Relaxed structures: PbCaZr2O6

In PbCaZr2O6, every Zr atom was replaced by Ti, Sn or Hf. Each began in the structure of PbCaZr2O6, and the atoms and the lattice relaxed within its symmetry.

PbCaZr2O6 (P4/mmm), unstable to distortion according to a learned potential, relaxed in r2SCAN+rVV10:
{"group": "P4/mmm", "cell": {"a": 4.123, "c": 8.254}, "sites": [["Ca", "1d", 0.5, 0.5, 0.5], ["O", "1a", 0, 0, 0], ["O", "1b", 0, 0, 0.5], ["O", "4i", 0, 0.5, 0.2605], ["Pb", "1c", 0.5, 0.5, 0], ["Zr", "2g", 0, 0, 0.2533]]}

PbCaTi2O6 (P4/mmm), unstable to distortion according to a learned potential, relaxed in r2SCAN:
{"group": "P4/mmm", "cell": {"a": 3.892, "c": 7.795}, "sites": [["Ca", "1d", 0.5, 0.5, 0.5], ["O", "1a", 0, 0, 0], ["O", "1b", 0, 0, 0.5], ["O", "4i", 0, 0.5, 0.2612], ["Pb", "1c", 0.5, 0.5, 0], ["Ti", "2g", 0, 0, 0.2554]]}

PbCaTi2O6 (P4/mmm), unstable to distortion according to a learned potential, relaxed in r2SCAN+rVV10:
{"group": "P4/mmm", "cell": {"a": 3.882, "c": 7.775}, "sites": [["Ca", "1d", 0.5, 0.5, 0.5], ["O", "1a", 0, 0, 0], ["O", "1b", 0, 0, 0.5], ["O", "4i", 0, 0.5, 0.2611], ["Pb", "1c", 0.5, 0.5, 0], ["Ti", "2g", 0, 0, 0.2553]]}

PbCaSn2O6 (P4/mmm), unstable to distortion according to a learned potential, relaxed in LDA:
{"group": "P4/mmm", "cell": {"a": 4.006, "c": 8.015}, "sites": [["Ca", "1d", 0.5, 0.5, 0.5], ["O", "1a", 0, 0, 0], ["O", "1b", 0, 0, 0.5], ["O", "4i", 0, 0.5, 0.2593], ["Pb", "1c", 0.5, 0.5, 0], ["Sn", "2g", 0, 0, 0.2524]]}

PbCaSn2O6 (P4/mmm), unstable to distortion according to a learned potential, relaxed in r2SCAN+rVV10:
{"group": "P4/mmm", "cell": {"a": 4.034, "c": 8.072}, "sites": [["Ca", "1d", 0.5, 0.5, 0.5], ["O", "1a", 0, 0, 0], ["O", "1b", 0, 0, 0.5], ["O", "4i", 0, 0.5, 0.2587], ["Pb", "1c", 0.5, 0.5, 0], ["Sn", "2g", 0, 0, 0.2525]]}

PbCaHf2O6 (P4/mmm), unstable to distortion according to a learned potential, relaxed in r2SCAN (doubtful):
{"group": "P4/mmm", "cell": {"a": 4.105, "c": 8.217}, "sites": [["Ca", "1d", 0.5, 0.5, 0.5], ["Hf", "2g", 0, 0, 0.2533], ["O", "1a", 0, 0, 0], ["O", "1b", 0, 0, 0.5], ["O", "4i", 0, 0.5, 0.2599], ["Pb", "1c", 0.5, 0.5, 0]]}

PbCaHf2O6 (P4/mmm), unstable to distortion according to a learned potential, relaxed in LDA:
{"group": "P4/mmm", "cell": {"a": 4.057, "c": 8.122}, "sites": [["Ca", "1d", 0.5, 0.5, 0.5], ["Hf", "2g", 0, 0, 0.2532], ["O", "1a", 0, 0, 0], ["O", "1b", 0, 0, 0.5], ["O", "4i", 0, 0.5, 0.2606], ["Pb", "1c", 0.5, 0.5, 0]]}

PbCaHf2O6 (P4/mmm), unstable to distortion according to a learned potential, relaxed in r2SCAN+rVV10:
{"group": "P4/mmm", "cell": {"a": 4.094, "c": 8.195}, "sites": [["Ca", "1d", 0.5, 0.5, 0.5], ["Hf", "2g", 0, 0, 0.2532], ["O", "1a", 0, 0, 0], ["O", "1b", 0, 0, 0.5], ["O", "4i", 0, 0.5, 0.2599], ["Pb", "1c", 0.5, 0.5, 0]]}

PbCaTi2O6 (P4/mmm), held on the lattice of PbCaZr2O6, relaxed in r2SCAN:
{"group": "P4/mmm", "cell": {"a": 4.133, "c": 8.274}, "sites": [["Ca", "1d", 0.5, 0.5, 0.5], ["O", "1a", 0, 0, 0], ["O", "1b", 0, 0, 0.5], ["O", "4i", 0, 0.5, 0.2627], ["Pb", "1c", 0.5, 0.5, 0], ["Ti", "2g", 0, 0, 0.2589]]}

PbCaTi2O6 (P4/mmm), held on the lattice of PbCaZr2O6, relaxed in LDA:
{"group": "P4/mmm", "cell": {"a": 4.083, "c": 8.175}, "sites": [["Ca", "1d", 0.5, 0.5, 0.5], ["O", "1a", 0, 0, 0], ["O", "1b", 0, 0, 0.5], ["O", "4i", 0, 0.5, 0.2623], ["Pb", "1c", 0.5, 0.5, 0], ["Ti", "2g", 0, 0, 0.2583]]}

PbCaTi2O6 (P4/mmm), held on the lattice of PbCaZr2O6, relaxed in r2SCAN+rVV10:
{"group": "P4/mmm", "cell": {"a": 4.123, "c": 8.254}, "sites": [["Ca", "1d", 0.5, 0.5, 0.5], ["O", "1a", 0, 0, 0], ["O", "1b", 0, 0, 0.5], ["O", "4i", 0, 0.5, 0.2622], ["Pb", "1c", 0.5, 0.5, 0], ["Ti", "2g", 0, 0, 0.2583]]}
